Relaxed structures: MgAg2SiS4

In MgAg2SiS4, every S atom was replaced by O, Se or Te. Each began in the structure of MgAg2SiS4, and the atoms and the lattice relaxed within its symmetry.

MgAg2SiSe4 (I-4), held on the lattice of MgAg2SiS4, relaxed in PBEsol (VASP):
{"group": "I-4", "cell": {"a": 5.604, "c": 10.719}, "sites": [["Ag", "2a", 0, 0, 0], ["Ag", "2c", 0, 0.5, 0.25], ["Mg", "2d", 0, 0.5, 0.75], ["Se", "8g", 0.2258, 0.7675, 0.6183], ["Si", "2b", 0, 0, 0.5]]}
